BeHg3Zn2S6 (Cm)

The starting structure is that of ZnS (F-43m), with 1/2 of the Zn replaced by Hg and 1/6 of the Zn replaced by Be in one ordered arrangement.

Method
We optimised the atoms and lattice with plane-wave r2SCAN in VASP, keeping the symmetry. For comparison we relaxed it with PBEsol (VASP) and the machine-learned potential SevenNet-0+D3(BJ).

Computing times, on virtual CPUs of a shared Intel Xeon server
Method | k-points | One run
r2SCAN (VASP) | 7×4×7 | 4.8 min on 8 CPUs
PBEsol (VASP) | 7×4×7 | 2.8 min on 4 CPUs
mBJ (VASP) | 7×4×7 | 4.3 min on 4 CPUs
SevenNet-0+D3(BJ) | n/a | under 1 s on 1 CPU
One run is the wall time to compute the 12-atom cell from scratch, at fixed geometry with those k-points, plus any analysis of its bands, orbitals and charges, which differs between methods.

The formation energy's elemental references include the S8 molecule.

Structure
data_BeHg3Zn2S6
_symmetry_space_group_name_H-M 'Cm'
_symmetry_Int_Tables_number 8
_cell_length_a 20.711
_cell_length_b 3.913
_cell_length_c 6.806
_cell_angle_alpha 90
_cell_angle_beta 109.01
_cell_angle_gamma 90
loop_
_atom_site_label
_atom_site_fract_x
_atom_site_fract_y
_atom_site_fract_z
Be1 0.831 0 0.4987
S1 0.6298 0 0.612
S2 0.2945 0 0.615
S3 0.938 0 0.6058
S4 0.1263 0 0.1466
S5 0.8029 0 0.1583
S6 0.4472 0 0.113
Zn1 0.3307 0 0.9962
Zn2 0.1738 0 0.506
Hg1 0.0001 0 0.9916
Hg2 0.6755 0 0.005
Hg3 0.5001 0 0.5019

Be has 4 S at 2.10 to 2.33 Å; Zn has 4 S at 2.28 to 2.45 Å; Hg has 4 S at 2.48 to 2.56 Å.

Stability
At 0 K, PBEsol finds no imaginary vibration at the zone centre.

Properties
Property | Method and value
Formation energy (eV/atom) | r2SCAN gives −0.544, PBEsol gives −0.461, SevenNet-0+D3(BJ) gives −0.487
Bulk modulus (GPa) | PBEsol gives 68, SevenNet-0+D3(BJ) gives 64
Shear modulus (GPa) | PBEsol gives 23, SevenNet-0+D3(BJ) gives 18